Crystal record: BiTeSe3 (P21/m)

The starting structure is a calculated one from the Alexandria database (agm005829837).

How was it computed?
Structure relaxed by r2SCAN in the program VASP. Also run on that structure: the hybrid HSE06 (VASP). Relaxed separately: PBEsol (VASP) and BEEF-vdW (VASP).

Computing times, on virtual CPUs of a shared Intel Xeon server
Method | k-points | One run
r2SCAN (VASP) | 5×8×3 | not given
r2SCAN (GPAW) | 5×8×3 | 3.2 min on 8 CPUs
PBEsol (VASP) | 5×8×3 | not given
BEEF-vdW (VASP) | 5×8×3 | not given
LAK (VASP) | 5×8×3 | not given
HSE06 (VASP) | 6×8×4 | not given
One run is the wall time to compute the 10-atom cell from scratch, at fixed geometry with those k-points, plus any analysis of its bands, orbitals and charges, which differs between methods. HSE06 (VASP) takes its exact exchange from every second k-point along each axis.

A machine-learned potential finds that this structure, once disturbed, distorts and gains at least 48 meV per atom. HSE06 tends to make a metal's bands too wide and its moments too large, so a GGA is often nearer to measurement. BEEF-vdW is a GGA with nonlocal correlation for dispersion forces, fitted with surface chemistry in mind. The density of states is a broadened average over interpolated bands, and can be 20% or more from the value at the Fermi level itself.

What does the calculation predict?
Method | Formation energy (eV/atom) | Volume per atom (Å³) | Density of states at E_F (states/eV per atom)
r2SCAN | −0.103 | 32.28 | 0.34
HSE06 | n/a | n/a | 0.26
PBEsol | −0.096 | 30.48 | 0.36
BEEF-vdW | −0.098 | 33.70 | 0.43

It has no band gap in r2SCAN, and the states at the Fermi level are mainly Se p and Te p. It has none in HSE06 either. The machine-learned potential PET-OMAD-S has no result, as it relaxes the crystal to another structure.

Where are the atoms?
The crystal is monoclinic, P21/m (No. 11), with a = 7.043 Å, b = 4.352 Å, c = 10.666 Å, β = 99.2°. Its sites are Se 2e (0.436, 1/4, 0.6656), 2e (0.284, 1/4, 0.0267), 2e (0.046, 1/4, 0.3428); Te 2e (0.611, 1/4, 0.1500); Bi 2e (0.235, 3/4, 0.4888).